Relaxed structures: NbCo3

Hydrostatic pressure was applied to NbCo3. The atoms and the lattice relaxed at each pressure.

NbCo3 (I4/mmm), spin-polarized, relaxed in LDA (Quantum ESPRESSO):
{"group": "I4/mmm", "cell": {"a": 3.565, "c": 7.146}, "sites": [["Co", "2b", 0, 0, 0.5], ["Co", "4d", 0, 0.5, 0.25], ["Nb", "2a", 0, 0, 0]]}

NbCo3 (I4/mmm), at 1.5 GPa, spin-polarized, relaxed in PBEsol (VASP):
{"group": "I4/mmm", "cell": {"a": 3.588, "c": 7.225}, "sites": [["Co", "2b", 0, 0, 0.5], ["Co", "4d", 0, 0.5, 0.25], ["Nb", "2a", 0, 0, 0]]}

NbCo3 (I4/mmm), at 3 GPa, spin-polarized, relaxed in PBEsol (VASP):
{"group": "I4/mmm", "cell": {"a": 3.581, "c": 7.208}, "sites": [["Co", "2b", 0, 0, 0.5], ["Co", "4d", 0, 0.5, 0.25], ["Nb", "2a", 0, 0, 0]]}

NbCo3 (I4/mmm), at 4.5 GPa, spin-polarized, relaxed in PBEsol (VASP):
{"group": "I4/mmm", "cell": {"a": 3.575, "c": 7.191}, "sites": [["Co", "2b", 0, 0, 0.5], ["Co", "4d", 0, 0.5, 0.25], ["Nb", "2a", 0, 0, 0]]}

NbCo3 (I4/mmm), at 6 GPa, spin-polarized, relaxed in PBEsol (VASP):
{"group": "I4/mmm", "cell": {"a": 3.568, "c": 7.174}, "sites": [["Co", "2b", 0, 0, 0.5], ["Co", "4d", 0, 0.5, 0.25], ["Nb", "2a", 0, 0, 0]]}

NbCo3 (I4/mmm), at 6 GPa, spin-polarized, relaxed in LDA (Quantum ESPRESSO):
{"group": "I4/mmm", "cell": {"a": 3.541, "c": 7.082}, "sites": [["Co", "2b", 0, 0, 0.5], ["Co", "4d", 0, 0.5, 0.25], ["Nb", "2a", 0, 0, 0]]}
